Relaxed structures: InAl3PAs3

One point defect at a time was put into InAl3PAs3: As vacancy (site 1 of 6); As vacancy (site 4 of 6); H interstitial. The perfect cell has 48 atoms. Its lattice was held, and the atoms relaxed.

InAl3PAs3 (P3m1), relaxed in r2SCAN:
{"group": "P3m1", "cell": {"a": 4.042, "c": 26.65}, "sites": [["Al", "1b", "1/3", "2/3", 0.1303], ["Al", "1b", "1/3", "2/3", 0.3765], ["Al", "1b", "1/3", "2/3", 0.6237], ["Al", "1b", "1/3", "2/3", 0.8698], ["Al", "1c", "2/3", "1/3", 0.2535], ["Al", "1c", "2/3", "1/3", 0.747], ["As", "1b", "1/3", "2/3", 0.2229], ["As", "1b", "1/3", "2/3", 0.7164], ["As", "1b", "1/3", "2/3", 0.9617], ["As", "1c", "2/3", "1/3", 0.1002], ["As", "1c", "2/3", "1/3", 0.346], ["As", "1c", "2/3", "1/3", 0.8395], ["In", "1c", "2/3", "1/3", 0.0013], ["In", "1c", "2/3", "1/3", 0.5007], ["P", "1b", "1/3", "2/3", 0.4654], ["P", "1c", "2/3", "1/3", 0.597]]}

InAl3PAs3 (P3m1), relaxed in PBEsol:
{"group": "P3m1", "cell": {"a": 4.037, "c": 26.574}, "sites": [["Al", "1b", "1/3", "2/3", 0.1302], ["Al", "1b", "1/3", "2/3", 0.3768], ["Al", "1b", "1/3", "2/3", 0.6233], ["Al", "1b", "1/3", "2/3", 0.8697], ["Al", "1c", "2/3", "1/3", 0.2536], ["Al", "1c", "2/3", "1/3", 0.7467], ["As", "1b", "1/3", "2/3", 0.223], ["As", "1b", "1/3", "2/3", 0.7161], ["As", "1b", "1/3", "2/3", 0.9618], ["As", "1c", "2/3", "1/3", 0.1001], ["As", "1c", "2/3", "1/3", 0.3463], ["As", "1c", "2/3", "1/3", 0.8395], ["In", "1c", "2/3", "1/3", 0.0014], ["In", "1c", "2/3", "1/3", 0.5008], ["P", "1b", "1/3", "2/3", 0.4658], ["P", "1c", "2/3", "1/3", 0.5969]]}

A neutral As vacancy (site 1 of 6) in InAl3PAs3 (P3m1), 48-atom cell, relaxed in r2SCAN:
{"group": "P31m", "cell": {"a": 7.002, "c": 26.65}, "sites": [["Al", "1a", 0, 0, 0.2522], ["Al", "1a", 0, 0, 0.7496], ["Al", "2b", "1/3", "2/3", 0.2485], ["Al", "2b", "1/3", "2/3", 0.753], ["Al", "3c", 0, 0.3234, 0.1241], ["Al", "3c", 0, 0.329, 0.8774], ["Al", "3c", 0, 0.3344, 0.3751], ["Al", "3c", 0, 0.3347, 0.6267], ["As", "1a", 0, 0, 0.1601], ["As", "1a", 0, 0, 0.657], ["As", "2b", "1/3", "2/3", 0.1541], ["As", "2b", "1/3", "2/3", 0.6591], ["As", "2b", "1/3", "2/3", 0.9053], ["As", "3c", 0, 0.29, 0.0308], ["As", "3c", 0, 0.3276, 0.7838], ["As", "3c", 0, 0.3357, 0.2815], ["In", "1a", 0, 0, 0.5004], ["In", "1a", 0, 0, 0.9563], ["In", "2b", "1/3", "2/3", 0.0047], ["In", "2b", "1/3", "2/3", 0.5004], ["P", "1a", 0, 0, 0.4028], ["P", "2b", "1/3", "2/3", 0.4032], ["P", "3c", 0, 0.3337, 0.537]]}

A neutral As vacancy (site 1 of 6) in InAl3PAs3 (P3m1), 48-atom cell, relaxed in PBEsol:
{"group": "P31m", "cell": {"a": 6.992, "c": 26.574}, "sites": [["Al", "1a", 0, 0, 0.2529], ["Al", "1a", 0, 0, 0.7493], ["Al", "2b", "1/3", "2/3", 0.2481], ["Al", "2b", "1/3", "2/3", 0.7537], ["Al", "3c", 0, 0.3221, 0.1236], ["Al", "3c", 0, 0.3251, 0.8781], ["Al", "3c", 0, 0.3347, 0.3755], ["Al", "3c", 0, 0.3353, 0.6266], ["As", "1a", 0, 0, 0.1605], ["As", "1a", 0, 0, 0.6565], ["As", "2b", "1/3", "2/3", 0.1534], ["As", "2b", "1/3", "2/3", 0.6594], ["As", "2b", "1/3", "2/3", 0.9058], ["As", "3c", 0, 0.2837, 0.03], ["As", "3c", 0, 0.3268, 0.7842], ["As", "3c", 0, 0.3364, 0.2816], ["In", "1a", 0, 0, 0.5004], ["In", "1a", 0, 0, 0.9538], ["In", "2b", "1/3", "2/3", 0.0053], ["In", "2b", "1/3", "2/3", 0.5004], ["P", "1a", 0, 0, 0.4029], ["P", "2b", "1/3", "2/3", 0.4034], ["P", "3c", 0, 0.3338, 0.5367]]}

A neutral As vacancy (site 4 of 6) in InAl3PAs3 (P3m1), 48-atom cell, spin-polarized, relaxed in r2SCAN:
{"group": "P31m", "cell": {"a": 7.002, "c": 26.65}, "sites": [["Al", "1a", 0, 0, 0.13], ["Al", "1a", 0, 0, 0.3644], ["Al", "1a", 0, 0, 0.6225], ["Al", "1a", 0, 0, 0.8707], ["Al", "2b", "1/3", "2/3", 0.1356], ["Al", "2b", "1/3", "2/3", 0.3743], ["Al", "2b", "1/3", "2/3", 0.6209], ["Al", "2b", "1/3", "2/3", 0.8702], ["Al", "3c", 0, 0.6664, 0.7458], ["Al", "3c", 0, 0.6916, 0.2583], ["As", "1a", 0, 0, 0.0385], ["As", "1a", 0, 0, 0.7771], ["As", "2b", "1/3", "2/3", 0.0426], ["As", "2b", "1/3", "2/3", 0.2829], ["As", "2b", "1/3", "2/3", 0.777], ["As", "3c", 0, 0.6657, 0.9011], ["As", "3c", 0, 0.6658, 0.6526], ["As", "3c", 0, 0.6742, 0.1647], ["In", "3c", 0, 0.6628, 0.0008], ["In", "3c", 0, 0.6707, 0.4959], ["P", "1a", 0, 0, 0.5335], ["P", "2b", "1/3", "2/3", 0.5313], ["P", "3c", 0, 0.6727, 0.3987]]}

A neutral As vacancy (site 4 of 6) in InAl3PAs3 (P3m1), 48-atom cell, spin-polarized, relaxed in PBEsol:
{"group": "P31m", "cell": {"a": 6.992, "c": 26.574}, "sites": [["Al", "1a", 0, 0, 0.1296], ["Al", "1a", 0, 0, 0.3623], ["Al", "1a", 0, 0, 0.622], ["Al", "1a", 0, 0, 0.8712], ["Al", "2b", "1/3", "2/3", 0.1373], ["Al", "2b", "1/3", "2/3", 0.3741], ["Al", "2b", "1/3", "2/3", 0.62], ["Al", "2b", "1/3", "2/3", 0.8703], ["Al", "3c", 0, 0.6665, 0.7455], ["Al", "3c", 0, 0.6994, 0.2599], ["As", "1a", 0, 0, 0.0379], ["As", "1a", 0, 0, 0.7772], ["As", "2b", "1/3", "2/3", 0.0437], ["As", "2b", "1/3", "2/3", 0.2824], ["As", "2b", "1/3", "2/3", 0.7768], ["As", "3c", 0, 0.6653, 0.9016], ["As", "3c", 0, 0.6655, 0.652], ["As", "3c", 0, 0.6764, 0.1659], ["In", "3c", 0, 0.661, 0.0013], ["In", "3c", 0, 0.6715, 0.495], ["P", "1a", 0, 0, 0.5328], ["P", "2b", "1/3", "2/3", 0.53], ["P", "3c", 0, 0.6739, 0.3979]]}

A neutral H interstitial in InAl3PAs3 (P3m1), 48-atom cell, spin-polarized, relaxed in r2SCAN:
{"group": "P31m", "cell": {"a": 7.002, "c": 26.65}, "sites": [["Al", "1a", 0, 0, 0.2553], ["Al", "1a", 0, 0, 0.7477], ["Al", "2b", "1/3", "2/3", 0.2572], ["Al", "2b", "1/3", "2/3", 0.7434], ["Al", "3c", 0, 0.3314, 0.6231], ["Al", "3c", 0, 0.3329, 0.3785], ["Al", "3c", 0, 0.3383, 0.135], ["Al", "3c", 0, 0.3432, 0.8664], ["As", "1a", 0, 0, 0.1626], ["As", "1a", 0, 0, 0.6547], ["As", "1a", 0, 0, 0.8827], ["As", "2b", "1/3", "2/3", 0.1654], ["As", "2b", "1/3", "2/3", 0.6519], ["As", "2b", "1/3", "2/3", 0.9005], ["As", "3c", 0, 0.3322, 0.2864], ["As", "3c", 0, 0.3392, 0.7745], ["As", "3c", 0, 0.3479, 0.0436], ["H", "1a", 0, 0, 0.9462], ["In", "1a", 0, 0, 0.0166], ["In", "1a", 0, 0, 0.4999], ["In", "2b", "1/3", "2/3", 0], ["In", "2b", "1/3", "2/3", 0.5002], ["P", "1a", 0, 0, 0.4044], ["P", "2b", "1/3", "2/3", 0.4044], ["P", "3c", 0, 0.3327, 0.5347]]}

A neutral H interstitial in InAl3PAs3 (P3m1), 48-atom cell, spin-polarized, relaxed in PBEsol:
{"group": "P31m", "cell": {"a": 6.992, "c": 26.574}, "sites": [["Al", "1a", 0, 0, 0.2554], ["Al", "1a", 0, 0, 0.7484], ["Al", "2b", "1/3", "2/3", 0.2576], ["Al", "2b", "1/3", "2/3", 0.7431], ["Al", "3c", 0, 0.3306, 0.6229], ["Al", "3c", 0, 0.3329, 0.379], ["Al", "3c", 0, 0.3384, 0.1351], ["Al", "3c", 0, 0.3445, 0.8664], ["As", "1a", 0, 0, 0.1624], ["As", "1a", 0, 0, 0.6551], ["As", "1a", 0, 0, 0.8822], ["As", "2b", "1/3", "2/3", 0.1656], ["As", "2b", "1/3", "2/3", 0.6514], ["As", "2b", "1/3", "2/3", 0.9007], ["As", "3c", 0, 0.3319, 0.2866], ["As", "3c", 0, 0.3396, 0.7743], ["As", "3c", 0, 0.3485, 0.0434], ["H", "1a", 0, 0, 0.9455], ["In", "1a", 0, 0, 0.0168], ["In", "1a", 0, 0, 0.4998], ["In", "2b", "1/3", "2/3", 0.5002], ["In", "2b", "1/3", "2/3", 0.9999], ["P", "1a", 0, 0, 0.4044], ["P", "2b", "1/3", "2/3", 0.4045], ["P", "3c", 0, 0.3325, 0.5344]]}
